Relaxed structures: TiCrO4

Films of TiCrO4 with (010) faces were cut to different thicknesses. Each has the bulk's composition, and bare surfaces. Indices refer to the conventional cell of the ordered crystal (Cmmm). On the tetragonal axes of the simpler crystal in which Ti and Cr aren't told apart, (010) is of the type {110}. The in-plane lattice was held at the bulk's, and all atoms relaxed.

TiCrO4 (Cmmm), spin-polarized, relaxed in PBE (GPAW):
{"group": "Cmmm", "cell": {"a": 6.451, "b": 6.483, "c": 2.937}, "sites": [["Cr", "2b", 0, 0.5, 0], ["O", "4g", 0.1988, 0, 0], ["O", "4j", 0, 0.3107, 0.5], ["Ti", "2d", 0, 0, 0.5]]}

The (010) surface of TiCrO4 (Cmmm), 6.5 Å film, spin-polarized, relaxed in PBE (GPAW):
12
Lattice="2.9367 0 0 0 6.4512 0 0 0 18.6967" pbc="T T F"
O 1.468 0 6.409
Cr 0 0 7.454
O 0 1.98 7.605
O 0 4.471 7.605
Ti 1.468 3.226 8.007
O 1.468 0 8.893
O 1.468 3.226 9.803
Ti 1.468 0 10.69
O 0 1.245 11.092
O 0 5.206 11.092
Cr 0 3.226 11.243
O 1.468 3.226 12.288

The (010) surface of TiCrO4 (Cmmm), 9.7 Å film, spin-polarized, relaxed in PBE (GPAW):
18
Lattice="2.9367 0 0 0 6.4512 0 0 0 21.9378" pbc="T T F"
O 1.468 0 6.541
O 0 1.99 7.53
O 0 4.461 7.53
Cr 0 0 7.583
Ti 1.468 3.226 7.877
O 1.468 0 8.932
O 1.468 3.226 9.69
Ti 1.468 0 10.969
O 0 1.288 10.969
Cr 0 3.226 10.969
O 0 5.163 10.969
O 1.468 3.226 12.248
O 1.468 0 13.006
Ti 1.468 3.226 14.06
Cr 0 0 14.355
O 0 1.99 14.408
O 0 4.461 14.408
O 1.468 0 15.396

The (010) surface of TiCrO4 (Cmmm), 13.0 Å film, spin-polarized, relaxed in PBE (GPAW):
24
Lattice="2.9367 0 0 0 6.4512 0 0 0 25.1789" pbc="T T F"
O 1.468 0 6.454
Cr 0 0 7.492
O 0 1.986 7.538
O 0 4.466 7.538
Ti 1.468 3.226 7.925
O 1.468 0 8.865
O 1.468 3.226 9.722
Ti 1.468 0 10.782
O 0 1.285 10.933
O 0 5.166 10.933
Cr 0 3.226 11.092
O 1.468 3.226 12.244
O 1.468 0 12.935
Cr 0 0 14.087
O 0 1.94 14.246
O 0 4.511 14.246
Ti 1.468 3.226 14.397
O 1.468 0 15.456
O 1.468 3.226 16.314
Ti 1.468 0 17.253
O 0 1.24 17.641
O 0 5.211 17.641
Cr 0 3.226 17.686
O 1.468 3.226 18.725
